Magnetic moments of Mn3Fe4HgO12 (C2/m)

The starting structure is that of NaMn7O12 (Im-3), with the Mn on one of its sites replaced by Fe, and Na replaced by Hg.

Method
VASP relaxed the atoms and the lattice in PBE+U, with PBE PAW potentials (O, Mn_pv, Fe_pv, Hg), a 520 eV cutoff, Gaussian smearing of 0.05 eV, U = 3.9 eV on Mn d, U = 5.3 eV on Fe d and 4×4×4 k-points along the computed cell's own vectors. r2SCAN was run once at that geometry, with no U, from the same starting spins. The spins are collinear and spin–orbit coupling is left out, so no moment has an orbital part. An atom's moment is the part within a sphere round it, so the atoms' moments needn't add up to the cell's. In a test, such moments on V to Ni lay typically 0.2 to 0.4 μB from measured ordered moments. In a test, a search of spin orders like the one below ended with antiparallel spins for three in four known antiferromagnets, and with parallel ones for seven in eight ferromagnets.

Computing times, on virtual CPUs of a shared Intel Xeon server
Method | k-points | Work | Runs | Total CPU time
PBE+U (VASP) | 4×4×4 | 1 cell of 20 atoms, relaxed | 7 | 86 min
r2SCAN (VASP) | 4×4×4 | 1 cell of 20 atoms, fixed geometry | 1 | 38 min
A total includes any relaxation, mostly from another method's geometry, and further runs for band edges, spin states, other properties or references, whose cells and meshes can differ.

The relaxed crystal lies within 0.1 Å of the higher symmetry Immm. In a test of crystals so near a higher symmetry, about one in twenty had stopped over 1 meV per atom short of its minimum. In a metal, r2SCAN tends to overstate moments. The PBE+U formation energy is against the pure elements, each relaxed by the same method but with no U on Mn or Fe. It includes the fitted corrections of Wang et al. (2021) that the Materials Project uses: −0.687 eV for each O, −1.668 eV for each Mn and −2.256 eV for each Fe. In a test on known compounds, such values lay typically 0.05 eV per atom from measured enthalpies, and over 0.18 in one case of ten. It doesn't show whether the crystal is stable against other compounds.

Results
Property | Method and value
Net spin moment of the 20-atom cell | PBE+U gives 4.17 μB, r2SCAN gives 4.32 μB
Formation energy | PBE+U gives −1.602 eV/atom
Volume | PBE+U gives 10.68 Å³ per atom

In PBE+U the state given has antiparallel spins that don't cancel, and no gap or one of under 0.1 eV. Its spins started with sizes of 5 μB on Mn and 5 μB on Fe. The crystal was first relaxed from a start with parallel spins, and two other patterns of signs were then tried at that geometry. The lower lay 28 meV per atom of Fe or Mn below the first state, so it was relaxed in its turn and is the one given. The first had parallel spins, with a net moment of 31.00 μB for this cell. An order that wasn't tried may lie lower. The relaxation kept the symmetry of the atoms and their starting spins. Any distortions of under 0.02 Å were then averaged out. The crystal started in the space group Im-3 and ended in C2/m. That change may belong to this one state at 0 K, and need not be seen in a sample.

Structure
The crystal is monoclinic (C2/m). Its 20-atom cell in extended XYZ format, in Å:
20
Lattice="-3.7935 3.7698 3.7382 3.7935 -3.7698 3.7382 3.7879 3.7642 -3.7382" pbc="T T T"
O -1.407 3.768 2.404
O 1.401 3.766 2.404
O 0.005 1.338 5.136
O 0.005 1.338 2.34
O 2.44 -1.381 3.738
O 5.195 -0.004 1.334
O 2.448 1.404 3.738
O 2.387 -0.002 1.334
O 3.783 2.426 -1.398
O 1.34 2.361 0
O 1.348 5.145 0
O 3.783 2.426 1.398
Mn 3.791 -0.003 0
Mn 0 0 3.738
Mn -0.003 3.767 0
Fe -1.897 1.885 1.869
Fe 1.897 -1.885 1.869
Fe 1.894 1.882 1.869
Fe 1.894 1.882 -1.869
Hg 0 0 0

Spin moments in μB, in the same order of atoms:
PBE+U: −0.06 −0.06 −0.02 −0.02 0.14 −0.06 0.01 −0.06 −0.02 0.01 0.14 −0.02 3.88 3.88 −3.86 4.23 4.23 −4.18 −4.18 0.01
r2SCAN: −0.04 −0.04 0.00 0.00 0.18 −0.04 −0.03 −0.04 0.00 −0.03 0.18 0.00 3.75 3.74 −3.71 3.98 3.98 −3.86 −3.86 0.02